AuRhO2 (R-3m)

AuRhO2 was built from AuCoO2 (R-3m) by replacing Co by Rh.

Method
Structure relaxed by r2SCAN in the program VASP. Also run on that structure: the hybrid HSE06 (VASP). Relaxed separately: PBEsol (Quantum ESPRESSO).

Computing times, on virtual CPUs of a shared Intel Xeon server
Method | k-points | One run
r2SCAN (VASP) | 11×11×11 | not given
PBEsol (Quantum ESPRESSO) | 11×11×11 | 1.9 min on 2 CPUs
HLE17 (VASP) | 11×11×11 | not given
mBJ (VASP) | 11×11×11 | not given
M05 (VASP) | 6×6×6 | not given
HSE06 (VASP) | 6×6×6 | not given
RPA@r2SCAN (VASP) | n/a | not given
PBEsol+DMFT (w2dynamics) | 16×16×16 | not given
One run is the wall time to compute the 4-atom cell from scratch, at fixed geometry with those k-points, plus any analysis of its bands, orbitals and charges, which differs between methods. The RPA's time for a cell covers about twenty starts of its program, on the primitive cell and several k-meshes, which count as one run. DMFT's k-points and times are for primitive cells, which can have fewer atoms, and one run covers its bands and all the iterations of its loop.

The thermal expansion is from quasi-harmonic theory to first order, for the perfect crystal. Against 74 measured crystals, r2SCAN's mean coefficient was typically 10% off, and one time in ten 30% or more. PBEsol's was no worse, at 9% and 21%. The phonons were computed in supercells, with k-meshes of their own. The learned potential's expansion is only a rough guide: typically 10% off PBEsol's, and at times a third or more.

Properties
Property | r2SCAN | HSE06 | PBEsol
Band gap (eV) | 0.67 | 1.71 | 0.31
Formation energy (eV/atom) | −0.693 | n/a | −0.527
Volume per atom (Å³) | 12.74 | n/a | 12.50
Mean linear thermal expansion coefficient at 300 K (10⁻⁶/K) | 5.60 | n/a | 5.91

In r2SCAN the gap is indirect; the valence edge is mainly Au d and Rh d; the conduction edge is mainly Rh d. M05 typically makes a semiconductor's gap 0.8 eV too wide. The hybrid M05 in the program VASP disagrees on the band gap, giving 2.56 eV. Dynamical mean-field theory (PBEsol+DMFT in w2dynamics; U = 4.5 eV and J = 0.67 eV on Rh d; a static U of 8 eV on O p) describes the paramagnet at 600 K. Such results depend on U and J, and a gap is typically 0.6 eV off. The paramagnet is an insulator, whose states are 10% Rh d just below the gap and 62% just above. It has a gap of about 0.9 eV and no large unscreened d moment.

Stability
At 0 K, r2SCAN finds no imaginary vibration at the zone centre. The RPA's numerical error is about 5 meV per atom in a crystal with a clear gap and 15 in one without, or at times three times that, so it doesn't resolve smaller differences. In RPA@r2SCAN (VASP), at the r2SCAN geometry, this crystal's formation energy from the elements is −0.597 eV/atom.

Structure
The crystal is trigonal (R-3m). Its primitive cell in fractional coordinates:
a, b, c = 3.1, 3.1, 6.381 Å; α, β, γ = 90°, 104.06°, 120°
O 0.7753 0.3877 0.163
O 0.2247 0.6123 0.837
Rh 0 0 0
Au 0 0.5 0.5